Relaxed structures: HZn2PO5

The amount of Sb in HZn2PO5 was varied, by putting it in place of one Zn atom (site 2 of 2) in cells of 36 and 18 atoms. In each cell the atoms and the lattice relaxed.

Sb substituting for Zn (site 2 of 2) in HZn2PO5 (P-1), 12.5% Sb, spin-polarized, relaxed in r2SCAN (VASP):
36
Lattice="4.2491 -1.1773 -6.2716 1.0642 -4.4598 6.3127 -6.065 -5.8377 0.058" pbc="T T T"
O 1.098 -2.954 -4.179
Zn 2.71 -1.983 -3.415
O -1.348 -7.779 -3.155
Zn 1.188 -4.809 -2.883
O -0.762 -4.874 -2.796
O 2.809 -3.756 -2.348
O -4.195 -6.653 -1.973
O 1.174 -6.71 -1.726
P 4.038 -4.48 -1.728
P -1.695 -4.696 -1.581
H -3.475 -6.454 -1.321
Sb 0.145 -2.036 -1.224
Zn -0.565 -7.472 -1.128
H 1.761 -6.422 -0.998
O -1.925 -6.041 -0.878
O 3.528 -5.599 -0.856
O -1.166 -9.354 -0.815
O -1.105 -3.736 -0.514
O 0.024 -7.893 0.891
H 3.349 -4.925 0.878
O -4.627 -5.679 0.989
O 0.909 -5.546 0.985
O 0.48 -2.185 0.995
Zn -0.546 -9.769 1.163
H -2.603 -4.985 1.285
Zn -0.289 -4.062 1.462
P 0.781 -6.855 1.75
O -2.293 -10.503 1.789
P -4.798 -6.928 1.85
O -2.055 -4.768 2.06
O -3.437 -7.548 2.231
O -0.034 -6.614 3.058
Zn -3.398 -9.454 3.157
Zn -1.994 -6.575 3.255
O 0.662 -3.764 3.331
O -1.945 -8.521 4.229

Sb substituting for Zn (site 2 of 2) in HZn2PO5 (P-1), 12.5% Sb, spin-polarized, relaxed in PBEsol (VASP):
36
Lattice="4.219 -1.1769 -6.2607 1.0848 -4.4547 6.32 -6.0415 -5.8203 0.0419" pbc="T T T"
O 1.099 -2.967 -4.18
Zn 2.693 -1.978 -3.408
O -1.344 -7.775 -3.141
Zn 1.173 -4.786 -2.874
O -0.782 -4.872 -2.835
O 2.777 -3.736 -2.303
O -4.184 -6.629 -1.986
O 1.172 -6.669 -1.717
P 4.02 -4.47 -1.699
P -1.703 -4.682 -1.599
H -3.423 -6.429 -1.343
Sb 0.128 -2 -1.242
Zn -0.557 -7.448 -1.122
H 1.787 -6.375 -0.992
O -1.952 -6.042 -0.894
O -1.139 -9.333 -0.801
O 3.503 -5.595 -0.806
O -1.088 -3.738 -0.521
O 0.022 -7.875 0.893
H 3.38 -4.956 0.854
O -4.573 -5.656 0.981
O 0.938 -5.526 0.992
O 0.483 -2.192 0.986
Zn -0.518 -9.754 1.189
H -2.623 -4.981 1.29
Zn -0.285 -4.064 1.456
O -2.262 -10.502 1.779
P -4.764 -6.921 1.838
P 0.797 -6.844 1.76
O -2.045 -4.759 2.059
O -3.392 -7.553 2.212
Zn -3.369 -9.441 3.137
O -0.021 -6.596 3.082
Zn -1.987 -6.552 3.251
O 0.663 -3.772 3.335
O -1.943 -8.485 4.236
